Relaxed structures: Mg2AuIn

One point defect at a time was put into Mg2AuIn: Mg vacancy; Au vacancy; B interstitial. The perfect cell has 32 atoms. Its lattice was held, and the atoms relaxed.

Mg2AuIn (P4/mmm), relaxed in r2SCAN:
{"group": "P4/mmm", "cell": {"a": 3.275, "c": 7.514}, "sites": [["Au", "1c", 0.5, 0.5, 0], ["In", "1d", 0.5, 0.5, 0.5], ["Mg", "2g", 0, 0, 0.2119]]}

Mg2AuIn (P4/mmm), relaxed in PBEsol:
{"group": "P4/mmm", "cell": {"a": 3.27, "c": 7.458}, "sites": [["Au", "1c", 0.5, 0.5, 0], ["In", "1d", 0.5, 0.5, 0.5], ["Mg", "2g", 0, 0, 0.2128]]}

A neutral Mg vacancy in Mg2AuIn (P4/mmm), 32-atom cell, relaxed in r2SCAN:
{"group": "I4mm", "cell": {"a": 9.264, "c": 15.029}, "sites": [["Au", "8d", 0, 0.2493, 0.4994], ["Au", "8d", 0, 0.2531, 0.0011], ["In", "8d", 0, 0.2438, 0.2455], ["In", "8d", 0, 0.247, 0.7514], ["Mg", "2a", 0, 0, 0.3932], ["Mg", "2a", 0, 0, 0.6058], ["Mg", "2a", 0, 0, 0.905], ["Mg", "4b", 0, 0.5, 0.1077], ["Mg", "4b", 0, 0.5, 0.393], ["Mg", "8c", 0.248, 0.248, 0.1057], ["Mg", "8c", 0.2498, 0.2498, 0.894]]}

A neutral Mg vacancy in Mg2AuIn (P4/mmm), 32-atom cell, relaxed in PBEsol:
{"group": "I4mm", "cell": {"a": 9.248, "c": 14.915}, "sites": [["Au", "8d", 0, 0.2489, 0.4995], ["Au", "8d", 0, 0.2497, 0.002], ["In", "8d", 0, 0.2435, 0.2451], ["In", "8d", 0, 0.2482, 0.7511], ["Mg", "2a", 0, 0, 0.3928], ["Mg", "2a", 0, 0, 0.6069], ["Mg", "2a", 0, 0, 0.9022], ["Mg", "4b", 0, 0.5, 0.1071], ["Mg", "4b", 0, 0.5, 0.3938], ["Mg", "8c", 0.2484, 0.2484, 0.1062], ["Mg", "8c", 0.2497, 0.2497, 0.8937]]}

A neutral Au vacancy in Mg2AuIn (P4/mmm), 32-atom cell, relaxed in r2SCAN:
{"group": "I4/mmm", "cell": {"a": 9.264, "c": 15.029}, "sites": [["Au", "2b", 0, 0, 0.5], ["Au", "4c", 0, 0.5, 0], ["Au", "8h", 0.2465, 0.2465, 0], ["In", "4d", 0, 0.5, 0.25], ["In", "4e", 0, 0, 0.2441], ["In", "8f", 0.25, 0.25, 0.25], ["Mg", "16n", 0, 0.2488, 0.1042], ["Mg", "16n", 0, 0.249, 0.3934]]}

A neutral Au vacancy in Mg2AuIn (P4/mmm), 32-atom cell, relaxed in PBEsol:
{"group": "I4/mmm", "cell": {"a": 9.248, "c": 14.915}, "sites": [["Au", "2b", 0, 0, 0.5], ["Au", "4c", 0, 0.5, 0], ["Au", "8h", 0.2479, 0.2479, 0], ["In", "4d", 0, 0.5, 0.25], ["In", "4e", 0, 0, 0.2452], ["In", "8f", 0.25, 0.25, 0.25], ["Mg", "16n", 0, 0.2476, 0.1044], ["Mg", "16n", 0, 0.2494, 0.3928]]}

A neutral B interstitial in Mg2AuIn (P4/mmm), 32-atom cell, relaxed in r2SCAN:
{"group": "I4mm", "cell": {"a": 9.264, "c": 15.029}, "sites": [["Au", "2a", 0, 0, 0.2591], ["Au", "2a", 0, 0, 0.733], ["Au", "4b", 0, 0.5, 0.2595], ["Au", "8c", 0.2438, 0.2438, 0.2562], ["B", "2a", 0, 0, 0.8729], ["In", "2a", 0, 0, 0.0216], ["In", "2a", 0, 0, 0.5164], ["In", "4b", 0, 0.5, 0.0064], ["In", "8c", 0.247, 0.247, 0.5077], ["Mg", "8d", 0, 0.2487, 0.3657], ["Mg", "8d", 0, 0.2523, 0.1505], ["Mg", "8d", 0, 0.2529, 0.863], ["Mg", "8d", 0, 0.2589, 0.6498]]}

A neutral B interstitial in Mg2AuIn (P4/mmm), 32-atom cell, relaxed in PBEsol:
{"group": "I4mm", "cell": {"a": 9.248, "c": 14.915}, "sites": [["Au", "2a", 0, 0, 0.2581], ["Au", "2a", 0, 0, 0.7329], ["Au", "4b", 0, 0.5, 0.2599], ["Au", "8c", 0.2446, 0.2446, 0.2564], ["B", "2a", 0, 0, 0.8734], ["In", "2a", 0, 0, 0.0228], ["In", "2a", 0, 0, 0.5164], ["In", "4b", 0, 0.5, 0.0058], ["In", "8c", 0.2477, 0.2477, 0.5075], ["Mg", "8d", 0, 0.248, 0.3659], ["Mg", "8d", 0, 0.2526, 0.8632], ["Mg", "8d", 0, 0.2528, 0.1505], ["Mg", "8d", 0, 0.2593, 0.6493]]}
